Relaxed structures from a DFT study of Hf on Si's site in Si3N4 (P63/m)

They can include metastable forms and reference structures, such as a clean host or a free molecule. Learned potentials proposed many of the starting structures, and made any amorphous part.

A periodic cell (HfN48Si35), relaxed in r2SCAN:
84
Lattice="3.8028 -6.5866 5.8122 -7.6055 0 5.8122 -3.8028 -6.5866 -5.8122" pbc="T T T"
N -2.777 -8.76 -2.178
N -2.414 -4.592 -2.177
N -6.267 -6.437 -2.126
Si -4.027 -3.944 -2.084
N -1.16 -11.056 -0.985
Si -3.572 -9.29 -0.731
N -5.146 -8.559 -0.709
N -8.994 -6.807 -0.739
N -1.456 -6.758 -0.737
Si -6.216 -5.45 -0.702
Si -1.583 -5.034 -0.723
N -1.373 -1.955 -0.74
N -4.802 -4.45 -0.642
Hf -0.346 -10.484 0.73
N -7.59 -8.781 0.715
N -2.692 -8.849 0.729
N 0.047 -8.54 0.731
Si -6 -8.11 0.733
Si -8.971 -7.736 0.725
Si -1.39 -7.655 0.73
N -6.2 -6.392 0.749
N -2.399 -4.58 0.74
N -3.79 -2.191 0.729
Si -2.198 -1.51 0.724
Si -3.994 -3.91 0.765
Si -2.507 -12.072 2.247
Si -5.426 -11.668 2.167
N -3.846 -10.994 2.171
Si -3.578 -9.29 2.187
N -5.152 -8.554 2.177
N -8.99 -6.805 2.193
N -1.468 -6.762 2.199
Si -6.208 -5.437 2.189
Si 1.392 -5.413 2.161
Si -9.153 -5.082 2.199
Si -1.582 -5.039 2.194
N -7.573 -4.387 2.206
N -4.807 -4.421 2.192
N 0.011 -4.377 2.186
Si -7.38 -2.674 2.181
Si 0.221 -2.661 2.178
N -1.364 -1.957 2.183
N -1.159 -11.07 2.439
Si -7.823 -10.505 3.545
N -6.236 -11.213 3.625
N -7.593 -8.789 3.639
N -2.781 -8.768 3.633
N -0.016 -8.815 3.634
Si -5.997 -8.106 3.635
Si 1.576 -8.136 3.608
Si -8.98 -7.743 3.643
Si -1.384 -7.748 3.628
N -6.19 -6.383 3.639
N 1.322 -6.43 3.57
N -2.424 -4.598 3.639
Si -4.006 -3.91 3.624
N -6.576 -2.17 3.63
N -3.792 -2.21 3.618
Si -5.166 -1.165 3.628
Si -2.203 -1.548 3.651
Si 1.3 -5.483 5.016
Si -5.356 -11.674 5.064
N -3.774 -10.979 5.062
Si -3.58 -9.266 5.085
N -5.153 -8.545 5.084
N -1.408 -6.802 5.084
Si -6.209 -5.403 5.069
Si -1.616 -5.08 5.086
N -7.595 -4.373 5.088
N -4.821 -4.381 5.053
N -0.038 -4.407 5.086
Si -7.388 -2.655 5.082
N -6.111 -11.265 6.538
N -2.771 -8.772 6.537
Si -5.953 -8.022 6.53
Si -1.376 -7.75 6.536
N 1.424 -6.361 6.536
N -6.113 -6.313 6.516
N -2.452 -4.636 6.527
Si -4.015 -3.904 6.496
N -6.582 -2.157 6.537
N -4.821 -4.392 7.924
N -5.157 -8.548 7.981
N -1.4 -6.8 7.985

A periodic cell (HfN48Si35, charge +2), relaxed in r2SCAN:
84
Lattice="3.8028 -6.5866 5.8122 -7.6055 0 5.8122 -3.8028 -6.5866 -5.8122" pbc="T T T"
N -2.8 -8.757 -2.181
N -6.274 -6.444 -2.156
N -2.406 -4.533 -2.198
N -1.157 -11.057 -0.883
Si -3.657 -9.285 -0.778
N -1.509 -6.741 -0.779
Si -1.55 -5.001 -0.805
N -5.195 -8.551 -0.714
N -9.042 -6.741 -0.701
Si -6.238 -5.463 -0.732
N -4.808 -4.466 -0.713
N -1.363 -2.003 -0.735
Hf -0.85 -9.938 0.727
N -2.804 -8.675 0.718
Si -6.048 -8.113 0.735
Si -8.999 -7.713 0.732
Si -2.214 -7.002 0.725
N -6.213 -6.391 0.734
N -2.497 -4.933 0.737
Si -4.057 -3.975 0.742
N -3.751 -2.277 0.701
Si -2.189 -1.54 0.717
N -7.634 -8.787 0.756
N -3.837 -10.991 2.141
Si -2.497 -12.095 2.21
Si -3.645 -9.291 2.225
N -5.188 -8.539 2.186
N -1.492 -6.751 2.222
N -9.047 -6.747 2.174
Si 1.37 -5.481 2.17
Si -6.247 -5.45 2.189
Si -9.184 -5.006 2.175
N -4.821 -4.461 2.2
N -7.586 -4.371 2.204
N 0.014 -4.391 2.174
Si -7.265 -2.678 2.219
Si 0.221 -2.669 2.171
N -1.388 -2.022 2.179
N -1.126 -11.097 2.317
Si -1.557 -5.012 2.28
N 0.025 -8.813 3.479
N -6.235 -11.177 3.611
Si -7.844 -10.536 3.605
Si -0.232 -10.537 3.636
N -2.696 -8.828 3.58
Si 1.64 -8.122 3.603
Si -1.344 -7.765 3.616
Si -9.003 -7.737 3.618
N -6.278 -6.389 3.635
N 1.289 -6.434 3.607
Si -2.233 -1.559 3.633
Si -5.992 -8.09 3.661
N -2.441 -4.586 3.672
Si -4.05 -3.922 3.655
N -6.487 -2.229 3.687
N -3.813 -2.217 3.651
Si -5.158 -1.136 3.664
N -7.616 -8.788 3.757
N -3.778 -10.968 5.048
N -4.923 -8.361 4.996
Si 1.296 -5.499 5.048
Si -5.385 -11.596 5.053
Si -3.471 -9.275 5.059
N -1.386 -6.828 5.081
Si -6.237 -5.476 5.098
Si -1.63 -5.1 5.114
N -4.84 -4.459 5.094
N -7.588 -4.388 5.129
N -0.044 -4.401 5.109
Si -7.359 -2.668 5.097
N -6.171 -10.987 6.521
N -6.589 -9.557 6.534
N -2.68 -8.835 6.539
Si -5.635 -8.11 6.537
Si -1.318 -7.776 6.543
N -6.255 -6.488 6.535
N 1.353 -6.419 6.533
N -2.466 -4.643 6.542
Si -4.042 -3.928 6.531
N -6.585 -2.161 6.551
N -1.391 -6.813 7.993
Si -1.626 -5.091 7.977
N -4.843 -4.445 7.961
N -4.909 -8.351 8.069

A periodic cell (HfN48Si35, charge -2), relaxed in r2SCAN:
84
Lattice="3.8028 -6.5866 5.8122 -7.6055 0 5.8122 -3.8028 -6.5866 -5.8122" pbc="T T T"
N -2.781 -8.74 -2.182
N -6.283 -6.403 -2.219
N -2.37 -4.577 -2.149
Si -3.974 -3.932 -2.033
N -1.081 -11.051 -1.108
Si -6.23 -5.46 -0.785
Si -3.586 -9.281 -0.733
N -5.149 -8.516 -0.726
N -9.013 -6.802 -0.747
N -1.457 -6.754 -0.744
Si -1.555 -5.035 -0.714
N -1.38 -2.029 -0.731
N -4.793 -4.499 -0.627
Hf -0.524 -10.487 0.725
N -7.587 -8.771 0.694
N -2.7 -8.813 0.725
N 0.024 -8.514 0.732
Si -6.001 -8.084 0.716
Si -8.974 -7.727 0.719
Si -1.39 -7.639 0.735
N -6.234 -6.376 0.725
N -3.843 -2.299 0.748
Si -2.249 -1.647 0.727
N -2.388 -4.603 0.753
Si -4.015 -3.995 0.783
Si -2.397 -11.951 1.969
Si -5.383 -11.671 2.157
N -3.842 -10.972 2.169
Si -3.583 -9.288 2.179
N -5.144 -8.511 2.169
N -8.998 -6.792 2.184
N -1.475 -6.762 2.218
Si -6.243 -5.44 2.182
Si 1.433 -5.421 2.237
Si -9.197 -5.061 2.176
Si -1.556 -5.041 2.21
N -4.812 -4.474 2.216
N -7.598 -4.383 2.202
N 0.035 -4.388 2.188
Si -7.402 -2.668 2.185
Si 0.226 -2.675 2.183
N -1.377 -2.031 2.184
N -1.06 -11.104 2.548
Si -7.767 -10.483 3.49
N -6.195 -11.192 3.595
N -7.579 -8.761 3.593
N -2.785 -8.768 3.634
Si -5.992 -8.087 3.634
Si 1.58 -8.076 3.646
Si -1.38 -7.751 3.644
Si -8.978 -7.735 3.633
N -2.422 -4.609 3.64
Si -3.997 -3.914 3.621
N -6.576 -2.18 3.634
N -3.793 -2.211 3.612
Si -2.21 -1.491 3.618
Si -5.165 -1.16 3.619
N -0.002 -8.794 3.686
N -6.204 -6.372 3.651
N 1.36 -6.389 3.656
N -4.806 -4.385 5.048
Si -5.386 -11.656 5.075
N -3.79 -10.976 5.068
Si -3.59 -9.27 5.084
N -5.16 -8.531 5.088
N -1.441 -6.812 5.096
Si -6.187 -5.411 5.099
Si -1.589 -5.083 5.083
N -7.568 -4.385 5.114
N -0.046 -4.382 5.062
Si -7.384 -2.668 5.087
Si 1.408 -5.354 5.281
N -6.175 -11.266 6.529
N -2.789 -8.779 6.541
Si -5.98 -8.029 6.548
Si -1.368 -7.774 6.538
N 1.253 -6.587 6.527
N -2.433 -4.628 6.52
Si -3.993 -3.899 6.478
N -6.58 -2.156 6.539
N -6.082 -6.311 6.551
N -4.802 -4.368 7.888
N -5.169 -8.536 8
N -1.436 -6.813 7.977

A periodic cell (HfN48Si35, charge -4), relaxed in r2SCAN:
84
Lattice="3.8028 -6.5866 5.8122 -7.6055 0 5.8122 -3.8028 -6.5866 -5.8122" pbc="T T T"
N -3.511 -6.357 -5.053
N -2.748 -8.729 -2.2
N -6.238 -6.397 -2.147
Si -3.992 -3.923 -2.094
N -2.399 -4.579 -1.996
N -1.151 -10.952 -0.987
N -8.945 -6.697 -0.772
Si -3.544 -9.241 -0.74
N -5.107 -8.501 -0.727
N -1.366 -6.814 -0.703
Si -6.232 -5.408 -0.707
Si -1.546 -5.1 -0.651
N -1.334 -1.954 -0.733
N -4.801 -4.403 -0.633
Hf 0.036 -11.036 0.729
N -7.516 -8.789 0.694
N -2.732 -8.773 0.72
Si -6.035 -8.087 0.727
Si -1.274 -7.808 0.723
Si -9.702 -7.215 0.735
N -6.157 -6.34 0.741
N -3.726 -2.188 0.729
Si -2.132 -1.449 0.728
N 0.104 -8.75 0.751
N -2.383 -4.628 0.791
Si -3.96 -3.909 0.769
N -3.828 -10.958 2.142
Si -2.455 -11.993 2.233
Si -3.559 -9.25 2.167
N -5.106 -8.485 2.175
N -1.378 -6.811 2.175
N -8.927 -6.695 2.234
Si -6.231 -5.408 2.184
Si -1.547 -5.095 2.206
Si -9.262 -4.926 2.226
N -4.797 -4.401 2.195
N 0.031 -4.401 2.204
N -7.567 -4.331 2.237
Si 0.249 -2.681 2.173
Si -7.335 -2.638 2.196
N -1.345 -1.968 2.191
N -1.16 -10.95 2.441
N -6.223 -11.16 3.459
Si -7.801 -10.467 3.545
N -7.556 -8.753 3.623
N -2.756 -8.725 3.626
Si -5.972 -8.087 3.621
Si 1.62 -8.115 3.623
Si -1.331 -7.756 3.618
Si -8.927 -7.703 3.596
N -6.161 -6.36 3.635
N 1.371 -6.407 3.592
N -2.411 -4.632 3.624
Si -3.987 -3.9 3.63
N -3.76 -2.2 3.606
Si -2.178 -1.512 3.65
N 0.038 -8.791 3.669
N -6.53 -2.153 3.656
Si -5.118 -1.118 3.683
Si -5.466 -11.509 5.034
N -3.772 -10.923 5.03
Si 1.358 -5.408 5.022
N -4.791 -4.398 5.049
Si -3.547 -9.231 5.079
N -5.103 -8.486 5.078
N -1.361 -6.805 5.068
Si -6.173 -5.416 5.082
Si -1.584 -5.082 5.068
N -7.569 -4.401 5.116
N -0.024 -4.369 5.057
Si -7.356 -2.685 5.099
N -2.727 -8.74 6.539
Si -5.982 -8.09 6.536
Si -1.309 -7.741 6.537
N -6.114 -6.349 6.525
N 1.322 -6.324 6.532
N -2.445 -4.695 6.472
Si -3.982 -3.82 6.493
N -6.524 -2.28 6.54
Si -1.593 -5.083 7.909
N -4.799 -4.387 7.909
N -5.096 -8.492 7.995
N -1.356 -6.806 7.984
Si -6.165 -5.415 7.973

A periodic cell (HfN48Si35, charge -1, atomic moments summing to 0.6 μB), relaxed in r2SCAN:
84
Lattice="3.8028 -6.5866 5.8122 -7.6055 0 5.8122 -3.8028 -6.5866 -5.8122" pbc="T T T"
N -2.772 -8.754 -2.18
N -6.275 -6.427 -2.163
N -2.387 -4.581 -2.162
Si -3.993 -3.94 -2.043
N -1.12 -11.059 -1.079
Si -3.564 -9.295 -0.731
N -5.135 -8.545 -0.715
N -9.001 -6.806 -0.743
N -1.457 -6.754 -0.742
Si -6.222 -5.455 -0.73
Si -1.565 -5.033 -0.721
N -1.37 -1.992 -0.739
N -4.797 -4.47 -0.62
Hf -0.502 -10.479 0.727
N -7.581 -8.775 0.702
N -2.678 -8.843 0.728
N 0.037 -8.522 0.733
Si -5.991 -8.102 0.727
Si -8.968 -7.73 0.723
Si -1.382 -7.643 0.732
N -6.209 -6.389 0.742
N -2.386 -4.587 0.748
N -3.803 -2.228 0.74
Si -2.205 -1.565 0.726
Si -3.994 -3.94 0.779
Si -2.445 -12.03 2.164
Si -5.399 -11.67 2.162
N -3.832 -10.994 2.165
Si -3.568 -9.299 2.183
N -5.137 -8.54 2.173
N -8.992 -6.799 2.189
N -1.473 -6.761 2.21
Si -6.224 -5.438 2.187
Si 1.419 -5.419 2.187
Si -9.185 -5.069 2.177
Si -1.565 -5.04 2.203
N -7.588 -4.388 2.199
N -4.809 -4.439 2.204
N 0.029 -4.385 2.188
Si -7.388 -2.676 2.183
Si 0.233 -2.669 2.181
N -1.362 -1.994 2.186
N -1.112 -11.09 2.529
Si -7.785 -10.495 3.504
N -6.207 -11.201 3.607
N -7.579 -8.775 3.611
N -2.778 -8.771 3.635
Si -5.986 -8.1 3.634
Si 1.582 -8.116 3.621
Si -1.378 -7.752 3.636
Si -8.973 -7.739 3.638
N -6.188 -6.38 3.643
N 1.336 -6.416 3.605
N -2.417 -4.6 3.641
Si -3.998 -3.913 3.623
N -6.568 -2.177 3.629
N -3.786 -2.212 3.617
Si -2.198 -1.529 3.641
Si -5.159 -1.162 3.624
N -0.005 -8.807 3.663
N -4.809 -4.384 5.048
Si -5.381 -11.664 5.08
N -3.784 -10.981 5.07
Si -3.582 -9.272 5.084
N -5.151 -8.54 5.086
N -1.416 -6.807 5.091
Si -6.192 -5.409 5.081
Si 1.362 -5.436 5.093
Si -1.597 -5.082 5.084
N -7.576 -4.38 5.1
N -0.031 -4.405 5.077
Si -7.378 -2.663 5.082
N -6.168 -11.266 6.533
N -2.774 -8.778 6.539
Si -5.967 -8.033 6.536
Si -1.372 -7.763 6.536
N 1.411 -6.444 6.533
N -6.09 -6.316 6.528
N -2.433 -4.631 6.523
Si -3.997 -3.901 6.482
N -6.575 -2.159 6.536
N -4.806 -4.383 7.895
N -5.157 -8.542 7.987
N -1.409 -6.807 7.979

A periodic cell (HfN48Si35, charge +1, atomic moments summing to 0.5 μB), relaxed in r2SCAN:
84
Lattice="3.8028 -6.5866 5.8122 -7.6055 0 5.8122 -3.8028 -6.5866 -5.8122" pbc="T T T"
N -2.795 -8.781 -2.169
N -2.387 -4.5 -2.18
Si -1.424 -7.711 -2.145
N -6.268 -6.45 -2.137
N -1.151 -11.081 -0.895
Si -3.644 -9.337 -0.767
Si -1.561 -4.992 -0.751
N -5.18 -8.572 -0.708
N -9.049 -6.738 -0.694
N -1.572 -6.728 -0.733
Si -6.218 -5.46 -0.72
N -4.797 -4.453 -0.698
N -1.353 -1.984 -0.735
Hf -0.849 -9.973 0.738
N -2.767 -8.849 0.718
Si -6.03 -8.115 0.735
Si -8.997 -7.71 0.748
Si -2.482 -7.059 0.726
N -6.225 -6.396 0.738
N -2.413 -4.639 0.74
Si -4.017 -3.93 0.743
N -3.77 -2.225 0.698
Si -2.188 -1.541 0.72
N -7.627 -8.782 0.758
Si -2.49 -12.112 2.221
N -3.845 -11.035 2.163
Si -3.637 -9.343 2.211
N -5.181 -8.568 2.181
N -9.061 -6.742 2.192
N -1.551 -6.744 2.173
Si 1.368 -5.48 2.167
Si -6.225 -5.444 2.183
Si -9.175 -4.996 2.2
Si -1.569 -5.009 2.229
N -7.571 -4.373 2.203
N -4.81 -4.44 2.189
N 0.022 -4.396 2.181
Si -7.259 -2.68 2.217
Si 0.226 -2.677 2.178
N -1.372 -1.999 2.185
N -1.109 -11.131 2.34
N 0.014 -8.803 3.465
N -6.237 -11.167 3.615
Si -7.849 -10.523 3.602
Si -0.222 -10.531 3.649
N -2.698 -8.854 3.567
Si 1.637 -8.13 3.601
Si -1.371 -7.748 3.564
N -6.253 -6.39 3.626
N 1.292 -6.442 3.598
Si -4.037 -3.918 3.646
Si -2.216 -1.563 3.643
Si -5.988 -8.095 3.651
N -2.431 -4.569 3.654
N -6.483 -2.231 3.688
N -3.805 -2.209 3.654
Si -5.157 -1.136 3.667
N -7.623 -8.772 3.763
N -4.919 -8.365 4.988
Si 1.297 -5.515 5.044
Si -5.38 -11.59 5.056
N -3.769 -10.972 5.052
Si -3.466 -9.278 5.051
N -1.422 -6.833 5.056
Si -6.231 -5.472 5.088
Si -1.642 -5.11 5.089
N -4.829 -4.455 5.088
N -7.575 -4.393 5.116
N -0.053 -4.443 5.092
Si -7.358 -2.675 5.099
N -6.155 -10.976 6.531
N -6.575 -9.546 6.526
N -2.688 -8.831 6.534
Si -5.622 -8.104 6.533
Si -1.338 -7.759 6.527
N -6.229 -6.481 6.528
N 1.358 -6.418 6.536
N -2.464 -4.648 6.532
Si -4.036 -3.923 6.526
N -6.577 -2.167 6.555
N -1.418 -6.816 7.994
Si -1.638 -5.099 7.978
N -4.838 -4.445 7.955
N -4.905 -8.357 8.069

A periodic cell (HfN96Si71), relaxed in r2SCAN:
168
Lattice="0 13.1731 0 11.4083 6.5866 0 -3.8028 6.5866 -11.6244" pbc="T T T"
N -2.33 8.497 -10.898
N 1.02 10.99 -10.899
N 3.808 10.993 -10.894
Si -2.158 11.75 -10.902
Si 5.401 11.673 -10.896
Si 2.415 12.014 -10.9
N 5.225 13.411 -10.898
N -2.314 13.463 -10.904
N 1.336 15.126 -10.904
Si -0.226 15.868 -10.908
Hf 7.254 15.871 -10.894
N 4.903 17.498 -10.895
N -2.788 17.611 -10.898
N 0.008 17.577 -10.9
N 7.646 17.809 -10.895
Si 1.598 18.249 -10.892
Si -1.374 18.618 -10.897
Si 6.207 18.69 -10.893
N 1.408 19.971 -10.887
N 5.189 21.762 -10.89
Si 3.599 22.447 -10.885
N -1.363 11.226 -9.452
Si 2.168 14.681 -9.453
N -1.39 6.372 -9.427
Si -1.563 8.091 -9.425
N 0.017 8.788 -9.418
N 2.794 8.757 -9.441
Si 0.211 10.502 -9.441
N 6.227 11.224 -9.435
N 2.383 12.961 -9.447
Si 5.093 14.285 -9.374
Si -2.414 14.367 -9.446
N -1.027 15.394 -9.446
N 3.749 15.357 -9.449
Si 4.018 17.062 -9.436
N 2.447 17.799 -9.449
N 6.14 19.588 -9.423
Si 1.391 20.918 -9.435
Si 6.01 21.312 -9.43
N 7.604 21.979 -9.44
Si 7.815 23.696 -9.442
N 6.441 15.291 -9.183
Si -1.375 5.428 -7.979
N -2.429 8.556 -7.976
Si 3.585 9.252 -7.983
N 1.015 10.998 -7.989
N 3.787 10.96 -7.99
Si 5.376 11.626 -7.971
Si -2.221 11.654 -8.005
Si 2.417 12.012 -7.99
N -2.405 13.382 -8.015
N 1.361 15.136 -7.995
Si -0.209 15.862 -8.003
N 0.014 17.572 -7.986
N 4.813 17.581 -7.986
N 7.592 17.551 -7.985
Si 1.605 18.244 -7.99
Si 6.211 18.606 -7.988
N 1.419 19.966 -7.986
N 5.18 21.752 -7.975
N 8.623 24.179 -7.984
N 5.123 13.327 -7.936
Si 7.377 15.827 -7.888
N -1.384 11.2 -6.552
Si 2.213 14.687 -6.551
N -1.026 15.348 -6.571
Si 8.982 20.911 -6.559
N -1.406 6.381 -6.528
Si 1.377 7.739 -6.533
Si -1.592 8.104 -6.524
N -0.002 8.78 -6.529
N 2.781 8.752 -6.533
Si 0.203 10.498 -6.542
Si 7.816 10.499 -6.533
N 6.228 11.193 -6.524
N 2.383 12.963 -6.542
Si 5.173 14.311 -6.506
N 3.804 15.364 -6.543
Si 4.01 17.08 -6.533
N 2.429 17.788 -6.534
N 6.189 19.552 -6.535
Si 6.014 21.279 -6.531
N 7.605 21.955 -6.538
N 6.586 15.318 -6.448
N -0.002 4.386 -5.09
Si 1.589 5.064 -5.084
Si -1.382 5.429 -5.079
N 1.406 6.788 -5.082
N 5.175 8.554 -5.082
Si 3.59 9.256 -5.087
N 1.012 10.998 -5.091
N 3.796 10.971 -5.089
N 8.622 10.998 -5.08
Si 5.388 11.644 -5.072
Si 2.416 12.015 -5.091
N 5.198 13.365 -5.056
N 1.38 15.145 -5.105
N 8.987 15.143 -5.067
Si -0.207 15.841 -5.135
N 4.816 17.58 -5.083
N 7.6 17.555 -5.073
Si 9.191 18.233 -5.098
Si 6.218 18.598 -5.084
N 9.001 19.954 -5.116
Si 7.399 15.837 -5.031
N -1.021 15.324 -3.719
Si 8.976 20.901 -3.665
N 2.422 4.616 -3.628
N 6.186 6.377 -3.635
Si 1.38 7.739 -3.631
Si 6.01 8.101 -3.633
N 0.003 8.782 -3.628
N 2.778 8.764 -3.638
N 7.603 8.778 -3.636
Si 0.209 10.498 -3.637
Si 7.813 10.494 -3.631
N 6.23 11.197 -3.623
N 2.393 12.967 -3.642
N 9.996 12.965 -3.625
Si 5.178 14.322 -3.613
Si 2.21 14.691 -3.648
Si 9.823 14.692 -3.622
N 6.585 15.332 -3.596
N 3.801 15.366 -3.636
Si 4.007 17.083 -3.631
N 10.03 17.781 -3.645
Si -0.228 2.656 -2.279
N -0.01 4.38 -2.181
Si 1.585 5.07 -2.175
Si 6.219 5.425 -2.185
N 1.402 6.798 -2.173
N 5.16 8.547 -2.188
Si 3.591 9.275 -2.195
N 1.017 11.006 -2.187
N 3.815 10.984 -2.191
N 8.616 10.995 -2.179
Si 5.406 11.656 -2.168
Si 2.427 12.015 -2.192
Si 10.016 12.019 -2.173
N 5.218 13.377 -2.162
N 1.373 15.142 -2.194
N 8.985 15.166 -2.179
Si 7.39 15.837 -2.157
N 7.589 17.546 -2.172
N 4.818 17.584 -2.184
Si 9.178 18.212 -2.198
N 8.924 19.915 -2.237
N 10.244 8.706 -0.985
Si 8.896 7.698 -0.799
Si 4.014 3.914 -0.731
N 2.44 4.639 -0.727
N 6.186 6.374 -0.729
Si 1.39 7.78 -0.739
Si 5.971 8.095 -0.729
N -0.001 8.805 -0.727
N 2.777 8.808 -0.747
N 7.551 8.77 -0.728
Si 0.209 10.523 -0.728
Si 7.821 10.475 -0.73
N 6.249 11.212 -0.711
N 2.412 12.957 -0.742
N 9.944 13.002 -0.739
Si 5.193 14.33 -0.715
Si 2.24 14.678 -0.746
Si 9.814 14.726 -0.726
N 6.597 15.342 -0.704
N 3.82 15.373 -0.748
N 10.03 17.811 -0.734

A periodic cell (HfN96Si71, charge -2), relaxed in r2SCAN:
168
Lattice="0 13.1731 0 11.4083 6.5866 0 -3.8028 6.5866 -11.6244" pbc="T T T"
N -2.393 8.491 -10.903
N 3.744 10.878 -10.894
N 1.007 10.975 -10.899
Si 5.339 11.531 -10.899
Si -2.184 11.723 -10.899
Si 2.421 11.99 -10.901
N 5.051 13.18 -10.904
N -2.289 13.451 -10.901
N 1.336 15.121 -10.909
Si -0.216 15.863 -10.914
Hf 7.075 15.863 -10.902
N 4.89 17.533 -10.901
N -2.795 17.602 -10.899
N -0.003 17.577 -10.906
N 7.625 17.825 -10.894
Si 1.589 18.247 -10.902
Si -1.388 18.621 -10.902
Si 6.208 18.699 -10.895
N 1.375 19.965 -10.897
N 5.182 21.727 -10.889
Si 3.566 22.359 -10.885
Si 5.2 14.406 -9.653
N 2.349 12.945 -9.456
Si 2.191 14.673 -9.462
N -1.025 15.395 -9.455
N 2.443 17.818 -9.455
N -1.403 6.374 -9.432
Si -1.606 8.104 -9.448
N -0.005 8.781 -9.424
Si 0.202 10.494 -9.443
N 6.205 11.14 -9.44
N -1.367 11.226 -9.443
Si -2.402 14.354 -9.445
N 3.739 15.371 -9.441
Si 4.012 17.056 -9.447
N 6.14 19.589 -9.414
Si 1.355 20.902 -9.435
Si 6.016 21.306 -9.424
N 2.786 21.87 -9.424
N 7.614 21.961 -9.443
Si 7.807 23.68 -9.444
N 6.534 15.265 -9.073
Si -1.377 5.431 -7.987
Si 3.589 9.247 -7.988
N 1.018 10.983 -7.989
N 3.787 10.953 -8.002
Si -2.21 11.664 -7.99
Si 5.369 11.68 -8.008
Si 2.423 12.009 -8.004
N -2.389 13.391 -8
N 5.134 13.36 -8.025
N 1.36 15.129 -8.006
Si -0.203 15.857 -8.016
N 0.011 17.569 -7.995
N 4.813 17.594 -7.995
Si 1.603 18.241 -7.994
Si 6.219 18.603 -7.986
N 1.394 19.959 -7.978
N 5.181 21.742 -7.973
N 8.619 24.181 -7.991
N -2.38 8.579 -7.95
N 7.611 17.574 -7.944
Si 7.43 15.841 -7.841
N 2.379 12.958 -6.551
Si 5.201 14.307 -6.597
Si 2.232 14.686 -6.571
N -1.022 15.353 -6.587
N 3.817 15.364 -6.556
N -1.401 6.378 -6.53
Si 1.386 7.737 -6.529
Si -1.569 8.104 -6.515
N 2.793 8.744 -6.533
N 0.018 8.782 -6.51
Si 0.209 10.501 -6.536
Si 7.804 10.507 -6.542
N -1.371 11.215 -6.533
N 6.22 11.2 -6.55
Si 4.023 17.073 -6.546
N 2.438 17.789 -6.541
N 6.195 19.555 -6.53
Si 8.986 20.917 -6.535
Si 6.018 21.28 -6.529
N 7.607 21.96 -6.54
N 6.604 15.331 -6.419
Si -0.194 15.839 -5.159
N 0.009 4.388 -5.112
Si 1.599 5.063 -5.089
Si -1.378 5.424 -5.083
N 1.415 6.788 -5.078
N 5.184 8.555 -5.078
Si 3.601 9.258 -5.089
N 1.017 10.997 -5.083
N 3.802 10.972 -5.097
N 8.619 11.005 -5.091
Si 5.393 11.658 -5.099
Si 2.421 12.014 -5.1
N 5.207 13.374 -5.1
N 1.399 15.149 -5.126
N 9.004 15.149 -5.061
N 4.824 17.584 -5.091
N 7.612 17.56 -5.053
Si 9.198 18.253 -5.074
Si 6.229 18.601 -5.079
N 9.006 19.97 -5.087
Si 7.411 15.84 -5.015
N -1.004 15.336 -3.758
N 2.397 12.965 -3.652
Si 5.191 14.318 -3.651
Si 2.235 14.692 -3.669
N 3.822 15.367 -3.664
N 2.438 4.622 -3.636
N 6.181 6.374 -3.63
Si 1.386 7.746 -3.63
Si 6.026 8.1 -3.625
N 0.008 8.785 -3.619
N 2.783 8.769 -3.643
N 7.612 8.782 -3.637
Si 0.2 10.507 -3.629
Si 7.816 10.493 -3.635
N 6.229 11.201 -3.642
N 10.003 12.967 -3.634
Si 9.828 14.692 -3.617
N 6.598 15.325 -3.588
Si 4.021 17.081 -3.638
N 10.029 17.795 -3.624
Si 8.999 20.899 -3.586
Si -0.175 2.669 -2.337
N 0.008 4.401 -2.225
Si 1.596 5.074 -2.181
Si 6.227 5.424 -2.175
N 1.423 6.803 -2.175
N 5.159 8.541 -2.19
Si 3.598 9.272 -2.197
N 1.016 11.007 -2.182
N 3.811 10.982 -2.198
N 8.611 11.009 -2.186
Si 5.402 11.656 -2.187
Si 2.425 12.02 -2.194
Si 10.021 12.014 -2.18
N 5.193 13.372 -2.193
N 1.421 15.162 -2.231
N 8.988 15.158 -2.177
N 7.592 17.542 -2.16
N 4.823 17.571 -2.184
Si 9.173 18.269 -2.166
N 8.937 19.95 -2.158
Si 7.394 15.834 -2.149
N 10.329 8.689 -1.106
N 2.779 8.809 -0.751
N 9.944 13.002 -0.752
N 3.799 15.367 -0.751
Si 4.007 3.906 -0.731
N 2.437 4.638 -0.73
N 6.151 6.359 -0.723
Si 1.403 7.769 -0.732
Si 5.992 8.087 -0.731
N 0.01 8.787 -0.722
N 7.54 8.786 -0.745
Si 0.202 10.508 -0.729
Si 7.813 10.471 -0.732
N 6.243 11.231 -0.725
N 2.4 12.961 -0.749
Si 5.158 14.314 -0.736
Si 2.198 14.691 -0.733
Si 9.82 14.719 -0.728
N 6.589 15.281 -0.719
N 10.009 17.729 -0.733
Si 9 7.82 -0.53
